Relaxed structures: MgSe

A uniaxial stress strained MgSe along [11-20]. Positive strain is tensile. The atoms and the rest of the lattice relaxed, so that the only stress is the imposed one.

MgSe (P63mc), -0.75% uniaxial strain along [11-20], relaxed in r2SCAN (VASP):
{"group": "Cmc2_1", "cell": {"a": 4.184, "b": 7.326, "c": 6.818}, "sites": [["Mg", "4a", 0, 0.3333, 0.4997], ["Se", "4a", 0, 0.3349, 0.1219]]}

MgSe (P63mc), -0.75% uniaxial strain along [11-20], relaxed in LDA (GPAW):
{"group": "Cmc2_1", "cell": {"a": 4.141, "b": 7.251, "c": 6.731}, "sites": [["Mg", "4a", 0, 0.3332, 0.5001], ["Se", "4a", 0, 0.335, 0.1215]]}

MgSe (P63mc), +0.75% uniaxial strain along [11-20], relaxed in r2SCAN (VASP):
{"group": "Cmc2_1", "cell": {"a": 4.247, "b": 7.278, "c": 6.792}, "sites": [["Mg", "4a", 0, 0.3334, 0.0006], ["Se", "4a", 0, 0.3318, 0.621]]}

MgSe (P63mc), +0.75% uniaxial strain along [11-20], relaxed in PBEsol (Quantum ESPRESSO):
{"group": "Cmc2_1", "cell": {"a": 4.252, "b": 7.285, "c": 6.768}, "sites": [["Mg", "4a", 0, 0.3335, 0.0012], ["Se", "4a", 0, 0.3316, 0.6204]]}

MgSe (P63mc), +0.75% uniaxial strain along [11-20], relaxed in LDA (GPAW):
{"group": "Cmc2_1", "cell": {"a": 4.204, "b": 7.202, "c": 6.702}, "sites": [["Mg", "4a", 0, 0.3335, 0.001], ["Se", "4a", 0, 0.3316, 0.6206]]}

MgSe (P63mc), +1.5% uniaxial strain along [11-20], relaxed in r2SCAN (VASP):
{"group": "Cmc2_1", "cell": {"a": 4.279, "b": 7.254, "c": 6.778}, "sites": [["Mg", "4a", 0, 0.3335, 0.001], ["Se", "4a", 0, 0.3302, 0.6206]]}

MgSe (P63mc), +1.5% uniaxial strain along [11-20], relaxed in PBEsol (Quantum ESPRESSO):
{"group": "Cmc2_1", "cell": {"a": 4.284, "b": 7.26, "c": 6.752}, "sites": [["Mg", "4a", 0, 0.3337, 0.0017], ["Se", "4a", 0, 0.3299, 0.6199]]}

MgSe (P63mc), +1.5% uniaxial strain along [11-20], relaxed in LDA (GPAW):
{"group": "Cmc2_1", "cell": {"a": 4.235, "b": 7.177, "c": 6.687}, "sites": [["Mg", "4a", 0, 0.3336, 0.0015], ["Se", "4a", 0, 0.3298, 0.6201]]}

MgSe (P63mc), +1.5% uniaxial strain along [11-20], other dimensions held, relaxed in r2SCAN (VASP):
{"group": "Cmc2_1", "cell": {"a": 4.279, "b": 7.302, "c": 6.805}, "sites": [["Mg", "4a", 0, 0.3334, 0.0009], ["Se", "4a", 0, 0.3312, 0.6207]]}

MgSe (P63mc), +1.5% uniaxial strain along [11-20], other dimensions held, relaxed in PBEsol (Quantum ESPRESSO):
{"group": "Cmc2_1", "cell": {"a": 4.284, "b": 7.31, "c": 6.783}, "sites": [["Mg", "4a", 0, 0.3335, 0.0015], ["Se", "4a", 0, 0.3311, 0.6201]]}

MgSe (P63mc), +1.5% uniaxial strain along [11-20], other dimensions held, relaxed in LDA (GPAW):
{"group": "Cmc2_1", "cell": {"a": 4.235, "b": 7.227, "c": 6.716}, "sites": [["Mg", "4a", 0, 0.3335, 0.0013], ["Se", "4a", 0, 0.3311, 0.6203]]}
